MoRh2 (I4/mmm)

This crystal was modelled from CrRh2 (I4/mmm) by replacing Cr by Mo.

How was it computed?
Structure relaxed by r2SCAN in our DFT code. Relaxed separately: the hybrid HSE06 (our DFT code) and PBEsol (our DFT code).

Computing times, on virtual CPUs of a shared AMD EPYC server
Method | k-points | One run
r2SCAN (our DFT code) | 14×14×14 | 40 s on 1 CPU
PBEsol (our DFT code) | 14×14×14 | 28 s on 1 CPU
r2SCAN+rVV10 (VASP) | 14×14×14 | not given
TM (VASP) | 14×14×14 | not given
HSE06 (our DFT code) | 11×11×11 | 22 s on 6 CPUs
RPA@r2SCAN (VASP) | n/a | not given
One run is the wall time to compute the 3-atom cell from scratch, at fixed geometry with those k-points, plus any analysis of its bands, orbitals and charges, which differs between methods. The RPA's time for a cell covers about twenty starts of its program, on the primitive cell and several k-meshes, which count as one run.

HSE06 tends to make a metal's bands too wide and its moments too large, so a GGA is often nearer to measurement. The density of states is a broadened average over interpolated bands, and can be 20% or more from the value at the Fermi level itself.

Where are the atoms?
The crystal is tetragonal (I4/mmm). Its primitive cell in JSON:
{"lattice_angstrom": [[0.0, -2.7471, 0.0], [-2.7471, 0.0, 0.0], [1.3735, -1.3735, -5.6905]], "species": ["Mo", "Rh", "Rh"], "fractional": [[0.0, 0.0, 0.0], [0.3376, 0.6624, 0.3248], [0.6624, 0.3376, 0.6752]]}

What does the calculation predict?
Property | Method and value
Formation energy (eV/atom) | r2SCAN gives −0.157, HSE06 gives −0.203, PBEsol gives −0.162
Volume per atom (Å³) | r2SCAN gives 14.31, HSE06 gives 14.06, PBEsol gives 14.08
Bulk modulus (GPa) | r2SCAN gives 270, HSE06 gives 286, PBEsol gives 282
Density of states at E_F (states/eV per atom) | r2SCAN gives 0.75, HSE06 gives 0.51, PBEsol gives 0.82
Shear modulus (GPa) | r2SCAN gives 132, HSE06 gives 151, PBEsol gives 139
Debye temperature from elasticity (K) | r2SCAN gives 460, HSE06 gives 489, PBEsol gives 471

It has no band gap in r2SCAN, and the states at the Fermi level are mainly Rh d and Mo d. It has none in HSE06 either.

What is known of its stability?
At 0 K, PBEsol finds no imaginary vibration at the zone centre. The RPA's numerical error is about 5 meV per atom in a crystal with a clear gap and 15 in one without, or at times three times that, so it doesn't resolve smaller differences. In RPA@r2SCAN (VASP), at the r2SCAN geometry, this crystal's formation energy from the elements is −0.139 eV/atom.